Orthorhombic CaMgFe4O8 from first principles

The starting structure is that of CaCr2O4 (Pmmn), with Cr replaced by Fe, and the Ca on one of its sites replaced by Mg.

VASP relaxed the atoms and the lattice in PBE+U, with PBE PAW potentials (O, Mg, Ca_pv, Fe_pv), a 520 eV cutoff, Gaussian smearing of 0.05 eV, U = 5.3 eV on Fe d and 4×2×5 k-points along the computed cell's own vectors. r2SCAN was run once at that geometry, with no U, from the same starting spins. The spins are collinear and spin–orbit coupling is left out, so no moment has an orbital part. An atom's moment is the part within a sphere round it, so the atoms' moments needn't add up to the cell's. In a test, such moments on V to Ni lay typically 0.2 to 0.4 μB from measured ordered moments. In a test, a search of spin orders like the one below ended with antiparallel spins for three in four known antiferromagnets, and with parallel ones for seven in eight ferromagnets.

Computing times, on virtual CPUs of a shared Intel Xeon server
Method | k-points | Work | Runs | Total CPU time
PBE+U (VASP) | 4×2×5 | 1 cell of 28 atoms, relaxed | 6 | 4.5 h
r2SCAN (VASP) | 4×2×5 | 1 cell of 28 atoms, fixed geometry | 1 | 92 min
A total includes any relaxation, mostly from another method's geometry, and further runs for band edges, spin states, other properties or references, whose cells and meshes can differ.

The relaxed crystal lies within 0.1 Å of the higher symmetry Pmmn. In a test of crystals so near a higher symmetry, about one in twenty had stopped over 1 meV per atom short of its minimum. The PBE+U formation energy is against the pure elements, each relaxed by the same method but with no U on Fe. It includes the fitted corrections of Wang et al. (2021) that the Materials Project uses: −0.687 eV for each O and −2.256 eV for each Fe. In a test on known compounds, such values lay typically 0.05 eV per atom from measured enthalpies, and over 0.18 in one case of ten. It doesn't show whether the crystal is stable against other compounds.

Net spin moment of the 28-atom cell: PBE+U gives 0.00 μB, r2SCAN gives 0.00 μB
Formation energy: PBE+U gives −2.078 eV/atom
Volume: PBE+U gives 11.88 Å³ per atom

In PBE+U the state given has antiparallel spins that cancel, and a gap at the computed k-points. Its spins started with sizes of 5 μB on Fe. The crystal was first relaxed from a start with parallel spins, and two other patterns of signs were then tried at that geometry. The lower lay 13 meV per atom of Fe below the first state, so it was relaxed in its turn and is the one given. The first had parallel spins, with a net moment of 40.00 μB for this cell. An order that wasn't tried may lie lower. The relaxation kept the symmetry of the atoms and their starting spins. Any distortions of under 0.02 Å were then averaged out. The crystal started in the space group Pmmn and ended in Pmn21. That change may belong to this one state at 0 K, and need not be seen in a sample.

The crystal is orthorhombic (Pmn21). Its 28-atom cell in extended XYZ format, in Å:
28
Lattice="5.9719 0 0 0 10.7485 0 0 0 5.1819" pbc="T T T"
O 2.989 1.639 4.392
O 2.989 9.109 4.392
O 0.004 3.735 0.79
O 0.004 7.013 0.79
O 2.988 3.743 1.001
O 2.988 7.006 1.001
O 0.002 1.631 4.181
O 0.002 9.117 4.181
O 1.535 3.849 3.423
O 4.435 6.89 3.42
O 4.52 1.525 1.759
O 1.449 9.233 1.762
O 1.449 1.515 1.762
O 4.52 9.223 1.759
O 4.435 3.859 3.42
O 1.535 6.9 3.423
Mg 0.018 0 2.778
Mg 3.004 5.374 2.404
Ca 0.005 5.374 4.382
Ca 2.991 0 0.8
Fe 2.976 2.55 2.629
Fe 2.976 8.199 2.629
Fe 5.962 2.824 2.553
Fe 5.962 7.924 2.553
Fe 1.488 2.686 0
Fe 4.474 8.06 5.182
Fe 4.474 2.688 5.182
Fe 1.488 8.062 0

Spin moments in μB, in the same order of atoms:
PBE+U: 0.08 −0.08 −0.08 0.08 0.10 −0.10 −0.10 0.10 0.06 0.10 −0.06 −0.10 0.10 0.06 −0.10 −0.06 0.00 0.00 0.00 0.00 4.26 −4.26 −4.26 4.26 4.26 4.26 −4.26 −4.26
r2SCAN: 0.10 −0.10 −0.10 0.10 0.12 −0.12 −0.12 0.12 0.08 0.14 −0.08 −0.14 0.14 0.08 −0.14 −0.08 0.00 0.00 0.00 0.00 4.07 −4.07 −4.07 4.07 4.08 4.08 −4.08 −4.08